Computed properties of Ti2Ni3 (C2/m)

This crystal was modelled from Ti2Pd3 (C2/m) by replacing Pd by Ni.

Method
The geometry is from r2SCAN (500 eV cutoff) under symmetry constraints. Values from the hybrid HSEsol follow a separate relaxation.

Computing times, on virtual CPUs of a shared Intel Xeon server
Method | k-points | One run
r2SCAN | 11×11×8 | 98 s on 1 CPU
HSEsol | 9×9×7 | 92 s on 4 CPUs
One run is the wall time to compute the 5-atom cell from scratch, at fixed geometry with those k-points, plus any analysis of its bands, orbitals and charges, which differs between methods.

The properties listed below are for a state with no moment on Ni. The plasma energy is the unscreened one, from the bands' slopes on the Fermi surface, which was sampled on a fine grid of its own, and not on the k-mesh. It is not the plasmon's energy, which is shifted by transitions between bands. Among metals that have been measured, Drude fits to optical data mostly come within 10% of such values for simple and noble metals. They are up to about 40% lower for transition metals and their compounds, and lower still for strongly correlated ones. The mean over directions is a root mean square. The resistivity is only the part that phonons cause in a perfect, ordered crystal, by the Boltzmann equation with harmonic phonons and no thermal expansion. In tests, half of 74 compounds measured 1.1 to 2 times r2SCAN's value, or 1.2 to 2.1 times PBEsol's, in part from their defects. A quarter measured more, carbides often several times as much, and a few about a third less than was computed. With a mean free path under about 3 nm a real metal's resistivity begins to saturate. That is left out, and may be why PBEsol puts titanium's and vanadium's about 25% high. Vanadium's is 60% high in r2SCAN, which makes its coupling too strong. The mean over directions is the inverse of the mean conductivity, and is near a polycrystal's value. HSEsol tends to make a metal's bands too wide and its moments too large, so a GGA is often nearer to measurement. HSEsol is HSE06's screened hybrid on PBEsol in place of PBE.

Structure
Monoclinic, C2/m (No. 12), with a = 8.187 Å, b = 3.574 Å, c = 5.848 Å, β = 132.9°
Ti 4i (0.425, 0, 0.208)
Ni 2a (0, 0, 0), 4i (0.196, 0, 0.599)

Properties
Formation energy (eV/atom): r2SCAN gives −0.354
Volume per atom (Å³): r2SCAN gives 12.53, HSEsol gives 12.20
Resistivity from phonons at 300 K (mean over directions), in μΩ cm: r2SCAN gives 84.6
Drude plasma energy (mean over directions), in eV: r2SCAN gives 3.06

It has no band gap in r2SCAN, and the states at the Fermi level are mainly Ti d and Ni d. It has none in HSEsol either. The hybrid HSE06 in a DFT program has no result, as it relaxes the crystal to another structure. The force field EAM has no result, as it relaxes the crystal to another structure.

Stability
At 0 K, r2SCAN finds no imaginary vibration in a supercell of 160 atoms.